Relaxed structures: Co5Pd2Ni5

Biaxial strain was applied to Co5Pd2Ni5 in the (010) plane. Positive strain is tensile. Indices refer to the conventional cell of the ordered crystal (C2/m). The atoms and the rest of the lattice relaxed, so that the only stress is the imposed one.

Co5Pd2Ni5 (C2/m), spin-polarized, relaxed in PBEsol (VASP):
{"group": "C2/m", "cell": {"a": 10.601, "b": 3.563, "c": 7.926, "beta": 116.63}, "sites": [["Co", "2a", 0, 0, 0], ["Co", "4i", 0.0893, 0, 0.7634], ["Co", "4i", 0.2483, 0.5, 0.7616], ["Ni", "2d", 0, 0.5, 0.5], ["Ni", "4i", 0.0771, 0.5, 0.2367], ["Ni", "4i", 0.1658, 0.5, 0.001], ["Pd", "4i", 0.1611, 0, 0.4998]]}

Co5Pd2Ni5 (C2/m), -1% biaxial strain in the (010) plane, spin-polarized, relaxed in r2SCAN (VASP):
{"group": "C2/m", "cell": {"a": 10.417, "b": 3.677, "c": 7.924, "beta": 116.15}, "sites": [["Co", "2a", 0, 0, 0], ["Co", "4i", 0.0903, 0, 0.7654], ["Co", "4i", 0.248, 0.5, 0.7613], ["Ni", "2d", 0, 0.5, 0.5], ["Ni", "4i", 0.0765, 0.5, 0.2366], ["Ni", "4i", 0.1672, 0.5, 0.0017], ["Pd", "4i", 0.1601, 0, 0.499]]}

Co5Pd2Ni5 (C2/m), -1% biaxial strain in the (010) plane, spin-polarized, relaxed in PBEsol (VASP):
{"group": "C2/m", "cell": {"a": 10.495, "b": 3.603, "c": 7.846, "beta": 116.63}, "sites": [["Co", "2a", 0, 0, 0], ["Co", "4i", 0.0893, 0, 0.7643], ["Co", "4i", 0.2484, 0.5, 0.7616], ["Ni", "2d", 0, 0.5, 0.5], ["Ni", "4i", 0.0769, 0.5, 0.2373], ["Ni", "4i", 0.1661, 0.5, 0.0013], ["Pd", "4i", 0.1612, 0, 0.5]]}

Co5Pd2Ni5 (C2/m), -2% biaxial strain in the (010) plane, spin-polarized, relaxed in r2SCAN (VASP):
{"group": "C2/m", "cell": {"a": 10.311, "b": 3.717, "c": 7.844, "beta": 116.15}, "sites": [["Co", "2a", 0, 0, 0], ["Co", "4i", 0.0903, 0, 0.7661], ["Co", "4i", 0.2481, 0.5, 0.7613], ["Ni", "2d", 0, 0.5, 0.5], ["Ni", "4i", 0.0763, 0.5, 0.2371], ["Ni", "4i", 0.1673, 0.5, 0.002], ["Pd", "4i", 0.1602, 0, 0.499]]}

Co5Pd2Ni5 (C2/m), -2% biaxial strain in the (010) plane, spin-polarized, relaxed in PBEsol (VASP):
{"group": "C2/m", "cell": {"a": 10.389, "b": 3.643, "c": 7.767, "beta": 116.63}, "sites": [["Co", "2a", 0, 0, 0], ["Co", "4i", 0.0894, 0, 0.7652], ["Co", "4i", 0.2486, 0.5, 0.7616], ["Ni", "2d", 0, 0.5, 0.5], ["Ni", "4i", 0.0768, 0.5, 0.2378], ["Ni", "4i", 0.1662, 0.5, 0.0016], ["Pd", "4i", 0.1613, 0, 0.5001]]}

Co5Pd2Ni5 (C2/m), -3% biaxial strain in the (010) plane, spin-polarized, relaxed in r2SCAN (VASP):
{"group": "C2/m", "cell": {"a": 10.206, "b": 3.757, "c": 7.764, "beta": 116.15}, "sites": [["Co", "2a", 0, 0, 0], ["Co", "4i", 0.0904, 0, 0.7668], ["Co", "4i", 0.2481, 0.5, 0.7613], ["Ni", "2d", 0, 0.5, 0.5], ["Ni", "4i", 0.0761, 0.5, 0.2376], ["Ni", "4i", 0.1674, 0.5, 0.0023], ["Pd", "4i", 0.1603, 0, 0.499]]}

Co5Pd2Ni5 (C2/m), -3% biaxial strain in the (010) plane, spin-polarized, relaxed in PBEsol (VASP):
{"group": "C2/m", "cell": {"a": 10.283, "b": 3.683, "c": 7.688, "beta": 116.63}, "sites": [["Co", "2a", 0, 0, 0], ["Co", "4i", 0.0894, 0, 0.7661], ["Co", "4i", 0.2486, 0.5, 0.7616], ["Ni", "2d", 0, 0.5, 0.5], ["Ni", "4i", 0.0766, 0.5, 0.2382], ["Ni", "4i", 0.1664, 0.5, 0.002], ["Pd", "4i", 0.1614, 0, 0.5002]]}

Co5Pd2Ni5 (C2/m), -3% biaxial strain in the (010) plane, other dimensions held, spin-polarized, relaxed in r2SCAN (VASP):
{"group": "C2/m", "cell": {"a": 10.206, "b": 3.634, "c": 7.764, "beta": 116.15}, "sites": [["Co", "2a", 0, 0, 0], ["Co", "4i", 0.0901, 0, 0.7657], ["Co", "4i", 0.2483, 0.5, 0.7613], ["Ni", "2d", 0, 0.5, 0.5], ["Ni", "4i", 0.0765, 0.5, 0.2372], ["Ni", "4i", 0.1671, 0.5, 0.0019], ["Pd", "4i", 0.1603, 0, 0.4991]]}

Co5Pd2Ni5 (C2/m), -3% biaxial strain in the (010) plane, other dimensions held, spin-polarized, relaxed in PBEsol (VASP):
{"group": "C2/m", "cell": {"a": 10.283, "b": 3.563, "c": 7.688, "beta": 116.63}, "sites": [["Co", "2a", 0, 0, 0], ["Co", "4i", 0.0891, 0, 0.7647], ["Co", "4i", 0.2489, 0.5, 0.7617], ["Ni", "2d", 0, 0.5, 0.5], ["Ni", "4i", 0.0769, 0.5, 0.2377], ["Ni", "4i", 0.1661, 0.5, 0.0015], ["Pd", "4i", 0.1613, 0, 0.5001]]}
